Computed properties of HfTiGe2Te8 (Cm)

The starting structure is that of HfGeTe4 (Cmc2_1), with half of the Hf replaced by Ti in one ordered arrangement.

How was it computed?
Our DFT code relaxed the cell in rVV10, with our DFT code's soft PAW datasets, plane waves to 420 eV, Gaussian smearing of 0.02 eV. That geometry also served for the hybrid HSE06 (our DFT code), GLLB-SC (GPAW) and r2SCAN+rVV10 (our DFT code).

Computing times, on virtual CPUs of a shared Intel Xeon (Granite Rapids) server
Method | k-points | One run
rVV10 (our DFT code) | 7×7×3 | 1.8 min on 8 CPUs
GLLB-SC (GPAW) | 7×7×3 | not given
r2SCAN+rVV10 (our DFT code) | 7×7×3 | 4.9 min on 2 CPUs
HSE06 (our DFT code) | 4×4×2 | 6.6 min on 6 CPUs
One run is the wall time to compute the 12-atom cell from scratch, at fixed geometry with those k-points, plus any analysis of its bands, orbitals and charges, which differs between methods.

Spin-orbit coupling is left out of the properties listed below, though the crystal holds Te. The geometry comes from the rVV10 functional, which tends to make lattice constants too large, by up to about 3%.

Where are the atoms?
The crystal is monoclinic (Cm). Its primitive cell in extended XYZ format, in Å:
12
Lattice="0 -4.0177 0 8.0916 2.0088 -0.0309 -0.0418 0 11.0947" pbc="T T T"
Ti 2.424 -2.009 8.034
Ge 4.352 -2.009 6.014
Ge 3.679 0 0.418
Te 3.581 -2.009 3.341
Te 1.863 -2.009 11.026
Te 4.369 0 8.855
Te 0.333 0 8.41
Te 6.454 -2.009 0.411
Te 1.645 0 5.981
Te 7.824 -2.009 2.864
Te 6.155 0 5.572
Hf 5.629 0 2.524

Hf has 1 Ge at 2.87 and 7 Te at 2.98 to 3.09 Å; Ti has 1 Ge at 2.79 and 7 Te at 2.91 to 3.04 Å.

What does the calculation predict?
Property | Method and value
Band gap (eV) | rVV10 gives 0.11, HSE06 gives 0.68, GLLB-SC gives 0.43, r2SCAN+rVV10 gives 0.29
Formation energy (eV/atom) | rVV10 gives −0.368
Volume per atom (Å³) | rVV10 gives 30.06